Magnetic moments of K10EuSn12 (I-43m)

The starting structure is that of Na10EuSn12 (I-43m), with Na replaced by K.

VASP relaxed the atoms and the lattice in PBE+U, with PBE PAW potentials (K_sv, Sn_d, Eu), a 520 eV cutoff, Gaussian smearing of 0.1 eV, U = 6 eV on Eu f and 3×3×3 k-points along the computed cell's own vectors. The spins are collinear and spin–orbit coupling is left out, so no moment has an orbital part. An atom's moment is the part within a sphere round it, so the atoms' moments needn't add up to the cell's.

Computing times, on virtual CPUs of a shared server
Method | k-points | Work | Runs | Total CPU time
PBE+U (VASP) | 3×3×3 | 1 cell of 23 atoms, relaxed | 2 | 1.9 h
A total includes any relaxation, mostly from another method's geometry, and further runs for band edges, spin states, other properties or references, whose cells and meshes can differ.

The PBE+U formation energy is against the pure elements, each relaxed by the same method, and has no fitted corrections. In a test on known compounds, such values lay typically 0.05 eV per atom from measured enthalpies, and over 0.18 in one case of ten. It doesn't show whether the crystal is stable against other compounds.

Net spin moment of the 23-atom cell: PBE+U gives 7.00 μB
Formation energy: PBE+U gives −0.351 eV/atom
Volume: PBE+U gives 39.33 Å³ per atom

In PBE+U the state given has parallel spins, and a gap at the computed k-points. Its spins started with sizes of 7 μB on Eu. The crystal was relaxed from a start with parallel spins. No other order was tried, so the true one is left open. The relaxation kept the symmetry of the atoms and their starting spins. Any distortions of under 0.02 Å were then averaged out.

The crystal is cubic, I-43m (No. 217), with a = 12.185 Å. These and the sites are of the conventional cell, and the computed one has 23 atoms.

Element | Site | Position | Spin moment in PBE+U (μB)
K | 8c | 0.2004, 0.2004, 0.2004 | 0.00
K | 12d | 0, 1/4, 1/2 | 0.00
Sn | 24g | 0.0857, 0.0857, 0.7372 | 0.00
Eu | 2a | 0, 0, 0 | 6.73